Pb2CrWO6 (Fm-3m)

Pb2CrWO6 was modelled from Pb2MnWO6 (Fm-3m) by replacing Mn by Cr.

The geometry is from r2SCAN (VASP, 520 eV cutoff) under symmetry constraints. Single-point runs followed with TASK (VASP). Values from PBEsol (VASP) and the machine-learned potential CHGNet 0.3.0 follow a separate relaxation.

Computing times, on virtual CPUs of a shared AMD EPYC server
Method | k-points | One run
r2SCAN (VASP) | 7×7×7 | 3.2 min on 8 CPUs
PBEsol (VASP) | 7×7×7 | 2.2 min on 2 CPUs
TASK (VASP) | 7×7×7 | 4.2 min on 4 CPUs
HSE06 (VASP) | 6×6×6 | 20 min on 16 CPUs
CHGNet 0.3.0 | n/a | under 1 s on 1 CPU
One run is the wall time to compute the 10-atom cell from scratch, at fixed geometry with those k-points, plus any analysis of its bands, orbitals and charges, which differs between methods. HSE06 (VASP) takes its exact exchange from every second k-point along each axis.

A machine-learned potential finds that this structure, once disturbed, distorts and gains at least 13 meV per atom. r2SCAN tends to overstate a metal's moments. TASK is a meta-GGA for band gaps, whose exchange depends strongly on the kinetic energy density, with LDA correlation. The density of states is a broadened average over interpolated bands, and can be 20% or more from the value at the Fermi level itself. Bulk Pb2CrWO6 was computed with parallel spins. At its relaxed geometry under PBEsol, one antiparallel start ends about 195 meV per magnetic atom higher, and no other order was tried.

The crystal is cubic, Fm-3m (No. 225), with a = 7.907 Å. Its sites are O 24e (0, 0, 0.252); Cr 4a (0, 0, 0); W 4b (0, 0, 1/2); Pb 8c (1/4, 1/4, 1/4).

Property | Method and value
Formation energy (eV/atom) | r2SCAN gives −1.892, PBEsol gives −1.735
Spin moment per atom (μB) | r2SCAN gives 0.20, PBEsol gives 0.20, TASK gives 0.21
Volume per atom (Å³) | r2SCAN gives 12.36, PBEsol gives 12.07, CHGNet 0.3.0 gives 13.01
Density of states at E_F (states/eV per atom) | r2SCAN gives 0.22, PBEsol gives 0.20, TASK gives 0.29

It has no band gap in r2SCAN, and the states at the Fermi level are mainly W d. It has none in HSE06 either.

At 0 K, CHGNet 0.3.0 finds it unstable against strain.